Ga4Sb3Bi (Cm)

This crystal was built from Ga4Sb3Bi (Pm; itself made from GaSb by substitution) by rearranging the Sb and Bi atoms into a pattern of space group Cm.

PBEsol: plane-wave DFT (GPAW), gave the structure
PET-OMat-S+D3(BJ): machine-learned potential, relaxed for itself

Computing times, on virtual CPUs of a shared server
Method | k-points | One run
PBEsol (GPAW) | 4×4×4 | 3.2 min on 8 CPUs
PET-OMat-S+D3(BJ) | n/a | under 1 s on 1 CPU
One run is the wall time to compute the 16-atom cell from scratch, at fixed geometry with those k-points, plus any analysis of its bands, orbitals and charges, which differs between methods.

Formation energy (eV/atom): PBEsol gives −0.077, PET-OMat-S+D3(BJ) gives −0.031
Volume per atom (Å³): PBEsol gives 29.27, PET-OMat-S+D3(BJ) gives 29.64
Bulk modulus (GPa): PET-OMat-S+D3(BJ) gives 47

It has no band gap in PBEsol. Local-orbital vdW-DF2 in the program SIESTA disagrees on the volume per atom, giving 34.82 Å³.

At 0 K, PET-OMat-S+D3(BJ) finds no imaginary vibration at the zone centre.

The crystal is monoclinic (Cm). Its primitive cell in fractional coordinates:
a, b, c = 8.374, 8.374, 8.693 Å; α, β, γ = 74.94°, 74.99°, 117.48°
Ga 0.1702 0.6651 0.17
Ga 0.6649 0.1598 0.17
Ga 0.0868 0.0799 0.3332
Ga 0.5768 0.584 0.3392
Ga 0.1636 0.6628 0.6736
Ga 0.6606 0.1619 0.6775
Ga 0.5777 0.5728 0.8417
Ga 0.0856 0.0806 0.8417
Sb 0.3517 0.475 0.1715
Sb 0.8535 0.9768 0.1715
Sb 0.2709 0.8908 0.3383
Sb 0.3501 0.476 0.6738
Sb 0.7679 0.3913 0.8402
Sb 0.2684 0.8918 0.8402
Bi 0.7669 0.3941 0.3389
Bi 0.8533 0.9747 0.672